Crystal record: CoFe7B4 (Cmm2)

CoFe7B4 was built from MnFe7B4 (Cmm2; itself made from Fe2B by substitution) by replacing Mn by Co.

Structure relaxed by PBEsol in the program VASP. Also run on that structure: revPBE (Quantum ESPRESSO). Relaxed separately: the machine-learned potential PET-OMat-S.

Computing times, on virtual CPUs of a shared server
Method | k-points | One run
PBEsol (VASP) | 10×10×5 | not given
revPBE (Quantum ESPRESSO) | 10×10×5 | 7.5 min on 8 CPUs
PET-OMat-S | n/a | under 1 s on 1 CPU
One run is the wall time to compute the 12-atom cell from scratch, at fixed geometry with those k-points, plus any analysis of its bands, orbitals and charges, which differs between methods.

The density of states is a broadened average over interpolated bands, and can be 20% or more from the value at the Fermi level itself. Bulk CoFe7B4 was computed with parallel spins. At its relaxed geometry under PBEsol, one antiparallel start ends about 115 meV per magnetic atom higher, and no other order was tried.

{"space_group": "Cmm2 (No. 35)", "abc_angstrom": [4.151, 7.021, 7.062], "angles": [90, 90, 90], "sites": [["B", "4c", 0.25, 0.25, 0.9998], ["B", "4c", 0.25, 0.25, 0.4993], ["Co", "2b", 0, 0.5, 0.9167], ["Fe", "2a", 0, 0, 0.4146], ["Fe", "4e", 0, 0.3353, 0.25], ["Fe", "2a", 0, 0, 0.0858], ["Fe", "4e", 0, 0.165, 0.7494], ["Fe", "2b", 0, 0.5, 0.586]]}

Property | PBEsol | PET-OMat-S | revPBE
Formation energy (eV/atom) | −0.370 | −0.302 | n/a
Spin moment per atom (μB) | 1.02 | n/a | 1.11
Volume per atom (Å³) | 8.58 | 8.99 | n/a
Bulk modulus (GPa) | n/a | 235 | n/a
Density of states within 0.4 eV of E_F (states/eV per atom) | 0.86 | n/a | 0.79

It has no band gap in PBEsol, and the states at the Fermi level are mainly Fe d.

At 0 K, PET-OMat-S finds no imaginary vibration in a supercell of 48 atoms.